Computed properties of V2W3N5 (P-6m2)

The starting structure is that of WN (P-6m2), with 2/5 of the W replaced by V in one ordered arrangement.

The geometry is from PBE (VASP, 520 eV cutoff) under symmetry constraints. Values from the machine-learned potential PET-MAD-S 1.6 follow a separate relaxation.

Computing times, on virtual CPUs of a shared server
Method | k-points | One run
PBE (VASP) | 13×13×2 | 2.4 min on 1 CPU
r2SCAN (VASP) | 13×13×2 | 7.9 min on 1 CPU
PET-MAD-S 1.6 | n/a | under 1 s on 1 CPU
One run is the wall time to compute the 10-atom cell from scratch, at fixed geometry with those k-points, plus any analysis of its bands, orbitals and charges, which differs between methods.

The density of states is a broadened average over interpolated bands, and can be 20% or more from the value at the Fermi level itself.

Property | Method and value
Formation energy (eV/atom) | PBE gives −0.550, PET-MAD-S 1.6 gives −0.687
Volume per atom (Å³) | PBE gives 9.72, PET-MAD-S 1.6 gives 9.54
Bulk modulus (GPa) | PET-MAD-S 1.6 gives 329
Density of states at E_F (states/eV per atom) | PBE gives 0.38

It has no band gap in PBE, and the states at the Fermi level are mainly W d and V d.

At 0 K, PET-MAD-S 1.6 finds no imaginary vibration in a supercell of 40 atoms.

{"space_group": "P-6m2 (No. 187)", "abc_angstrom": [2.83, 2.83, 14.016], "angles": [90, 90, 120], "sites": [["N", "1e", 0.6667, 0.3333, 0], ["N", "2i", 0.6667, 0.3333, 0.1889], ["N", "2i", 0.6667, 0.3333, 0.3913], ["V", "2g", 0, 0, 0.0933], ["W", "2g", 0, 0, 0.2901], ["W", "1b", 0, 0, 0.5]]}